Relaxed structures: InGa2AlO6

In InGa2AlO6, a fraction x of the Ga atoms was replaced by Sc. Every composition used one cell of 10 atoms with 2 of these sites, and the atoms and the lattice relaxed.

InScGaAlO6 (Cm), relaxed in PBE (VASP):
{"group": "Cm", "cell": {"a": 12.992, "b": 3.2, "c": 6.008, "beta": 101.91}, "sites": [["Al", "2a", 0.412, 0.5, 0.2103], ["Ga", "2a", 0.0921, 0, 0.7933], ["In", "2a", 0.3464, 0, 0.6869], ["O", "2a", 0.0162, 0.5, 0.7451], ["O", "2a", 0.1546, 0, 0.0992], ["O", "2a", 0.171, 0, 0.5647], ["O", "2a", 0.3288, 0.5, 0.4183], ["O", "2a", 0.345, 0.5, 0.9211], ["O", "2a", 0.4825, 0, 0.2516], ["Sc", "2a", 0.1513, 0.5, 0.3095]]}

InSc2AlO6 (Cm), relaxed in PBE (VASP):
{"group": "Cm", "cell": {"a": 13.111, "b": 3.24, "c": 6.191, "beta": 103.3}, "sites": [["Al", "2a", 0.409, 0.5, 0.2066], ["In", "2a", 0.3456, 0, 0.6823], ["O", "2a", 0.0113, 0.5, 0.743], ["O", "2a", 0.1574, 0, 0.1171], ["O", "2a", 0.175, 0, 0.5581], ["O", "2a", 0.3307, 0.5, 0.4164], ["O", "2a", 0.3419, 0.5, 0.9172], ["O", "2a", 0.4805, 0, 0.2476], ["Sc", "2a", 0.0957, 0, 0.7977], ["Sc", "2a", 0.1528, 0.5, 0.314]]}
